Ru2CoCuAl2 (P4/mmm)

This crystal was built from Ru2IrCuAl2 (P4/mmm; itself made from RuAl by substitution) by replacing Ir by Co.

Structure relaxed by PBE in the program VASP. Relaxed separately: the machine-learned potential SevenNet-0.

Computing times, on virtual CPUs of a shared server
Method | k-points | One run
PBE (VASP) | 13×13×4 | 2.8 min on 1 CPU
SevenNet-0 | n/a | under 1 s on 1 CPU
One run is the wall time to compute the 6-atom cell from scratch, at fixed geometry with those k-points, plus any analysis of its bands, orbitals and charges, which differs between methods.

The properties listed below are for a state with no moment on Co. The plasma energy is the unscreened one, from the bands' slopes on the Fermi surface, which was sampled on a fine grid of its own, and not on the k-mesh. It is not the plasmon's energy, which is shifted by transitions between bands. Among metals that have been measured, Drude fits to optical data mostly come within 10% of such values for simple and noble metals. They are up to about 40% lower for transition metals and their compounds, and lower still for strongly correlated ones. The mean over directions is a root mean square, and can be far from the value in any one direction: here the values in the basal plane and along c differ by a factor of up to 1.6. The product ρλ of resistivity and mean free path follows from the Fermi surface alone, which was sampled on a fine grid of its own, and not on the k-mesh. It assumes one mean free path λ for all electrons, and gives neither ρ nor λ by itself. The smaller it is, the less resistivity a thin film's or wire's surfaces add. As a guide to real films it is rough: among metals that have been measured, fits to resistivity against thickness match it for some, and are larger for most, at times tenfold. The mean over directions is a harmonic one, and can be far from the value in any one direction: here the values in the basal plane and along c differ by a factor of up to 1.9.

Tetragonal, P4/mmm (No. 123), with a = 2.931 Å, c = 8.932 Å
Al 2g (0, 0, 0.343)
Cu 1a (0, 0, 0)
Ru 2h (1/2, 1/2, 0.174)
Co 1d (1/2, 1/2, 1/2)

At 0 K, SevenNet-0 finds it unstable, with imaginary vibration in a supercell of 24 atoms (down to 71i cm⁻¹).

Property | PBE | SevenNet-0
Formation energy (eV/atom) | −0.238 | −0.286
Volume per atom (Å³) | 12.79 | 13.00
Drude plasma energy (mean over directions), in eV | 4.70 | n/a
Resistivity times mean free path, ρλ (mean over directions), in 10⁻¹⁶ Ω m² | 7.86 | n/a

It has no band gap in PBE, and the states at the Fermi level are mainly Ru d.